Relaxed structures: MgCdSn2Se4

A uniaxial stress strained MgCdSn2Se4 along [001]. Positive strain is tensile. Indices refer to the conventional cell of the ordered crystal (Cmmm). On the tetragonal axes of the simpler crystal in which Mg and Cd aren't told apart, [001] is of the type <100>. The atoms and the rest of the lattice relaxed, so that the only stress is the imposed one.

MgCdSn2Se4 (Cmmm), -1.6% uniaxial strain along [001], relaxed in PBE (VASP):
{"group": "Cmmm", "cell": {"a": 8.371, "b": 11.724, "c": 4.079}, "sites": [["Cd", "2c", 0, 0.5, 0.5], ["Mg", "2d", 0, 0, 0.5], ["Se", "4g", 0.2406, 0, 0], ["Se", "4j", 0, 0.2451, 0.5], ["Sn", "4e", 0.25, 0.25, 0]]}

MgCdSn2Se4 (Cmmm), -0.8% uniaxial strain along [001], relaxed in PBE (VASP):
{"group": "Cmmm", "cell": {"a": 8.331, "b": 11.722, "c": 4.112}, "sites": [["Cd", "2c", 0, 0.5, 0.5], ["Mg", "2d", 0, 0, 0.5], ["Se", "4g", 0.2414, 0, 0], ["Se", "4j", 0, 0.2444, 0.5], ["Sn", "4e", 0.25, 0.25, 0]]}

MgCdSn2Se4 (Cmmm), +0.8% uniaxial strain along [001], relaxed in PBE (VASP):
{"group": "Cmmm", "cell": {"a": 8.256, "b": 11.709, "c": 4.178}, "sites": [["Cd", "2c", 0, 0.5, 0.5], ["Mg", "2d", 0, 0, 0.5], ["Se", "4g", 0.2428, 0, 0], ["Se", "4j", 0, 0.2433, 0.5], ["Sn", "4e", 0.25, 0.25, 0]]}

MgCdSn2Se4 (Cmmm), +1.6% uniaxial strain along [001], relaxed in PBE (VASP):
{"group": "Cmmm", "cell": {"a": 8.221, "b": 11.701, "c": 4.212}, "sites": [["Cd", "2c", 0, 0.5, 0.5], ["Mg", "2d", 0, 0, 0.5], ["Se", "4g", 0.2433, 0, 0], ["Se", "4j", 0, 0.2429, 0.5], ["Sn", "4e", 0.25, 0.25, 0]]}

MgCdSn2Se4 (Cmmm), +1.6% uniaxial strain along [001], other dimensions held, relaxed in PBE (VASP):
{"group": "Cmmm", "cell": {"a": 8.293, "b": 11.716, "c": 4.212}, "sites": [["Cd", "2c", 0, 0.5, 0.5], ["Mg", "2d", 0, 0, 0.5], ["Se", "4g", 0.2426, 0, 0], ["Se", "4j", 0, 0.2436, 0.5], ["Sn", "4e", 0.25, 0.25, 0]]}
